Crystal record: NbCoPtAl (F-43m)

NbCoPtAl was built from TiCoPtAl (F-43m) by replacing Ti by Nb.

r2SCAN: meta-GGA DFT (VASP), gave the structure
PBEsol: plane-wave DFT (GPAW), relaxed for itself
MACE-MPA-0: machine-learned potential, relaxed for itself
BLYP: plane-wave DFT (Quantum ESPRESSO), relaxed for itself

Computing times, on virtual CPUs of a shared Intel Xeon server
Method | k-points | One run
r2SCAN (VASP) | 12×12×12 | not given
PBEsol (GPAW) | 12×12×12 | 2.8 min on 2 CPUs
BLYP (Quantum ESPRESSO) | 12×12×12 | not given
MACE-MPA-0 | n/a | under 1 s on 1 CPU
PBEsol+DMFT (w2dynamics) | 16×16×16 | not given
One run is the wall time to compute the 4-atom cell from scratch, at fixed geometry with those k-points, plus any analysis of its bands, orbitals and charges, which differs between methods. DMFT's k-points and times are for primitive cells, which can have fewer atoms, and one run covers its bands and all the iterations of its loop.

A machine-learned potential finds that this structure, once disturbed, distorts and gains at least 49 meV per atom. r2SCAN tends to overstate a metal's moments. Optical values are for the mean permittivity over polarisations, from direct transitions, broadened by 0.1 eV or more, and lack excitons, local fields and phonons. They have a k-mesh of their own (22×22×22), which can leave them a few per cent off. Free electrons have Gaussian fillings of 0.2 eV here, and an assumed damping of 0.1 eV. In tests on known metals, the reflectance of orange or red light was typically 5 points off, but up to 30 in coloured ones such as copper and gold. In tests on known crystals, the index and extinction at 193 nm were typically 0.1 off, and at times 0.6. The spins were started parallel, and another order may lie lower.

The crystal is cubic (F-43m). Its primitive cell in extended XYZ format, in Å:
4
Lattice="3.094 -2.1878 -2.1878 0 0 -4.3756 3.094 2.1878 -2.1878" pbc="T T T"
Al 3.094 0 -4.376
Nb 0 0 0
Co 4.641 0 -6.563
Pt 1.547 0 -2.188

Formation energy (eV/atom): r2SCAN gives −0.558, PBEsol gives −0.458, MACE-MPA-0 gives −0.463, BLYP gives −0.486
Spin moment per atom (μB): r2SCAN gives 0.46, PBEsol gives 0.34, BLYP gives 0.35
Volume per atom (Å³): r2SCAN gives 14.81, PBEsol gives 14.45, MACE-MPA-0 gives 14.67, BLYP gives 15.54
Reflectance at 589 nm (%): r2SCAN gives 52.0, PBEsol gives 44.7
Refractive index at 589 nm: r2SCAN gives 4.62, PBEsol gives 3.54
Extinction coefficient at 193 nm: r2SCAN gives 2.39, PBEsol gives 2.38

It has no band gap in r2SCAN, and the states at the Fermi level are mainly Nb d, Pt d and Co d. Dynamical mean-field theory (PBEsol+DMFT in w2dynamics; U = 7.3 eV and J = 0.88 eV on Co d; U = 3 eV and J = 0.48 eV on Nb d) describes the paramagnet at 600 K. Such results depend on U and J. The paramagnet is a metal whose quasiparticles are damped, so its mass enhancement is rough. It has a mass enhancement of 2.6 and unscreened d moments of up to 1.1 μB.

At 0 K, MACE-MPA-0 finds it unstable against strain.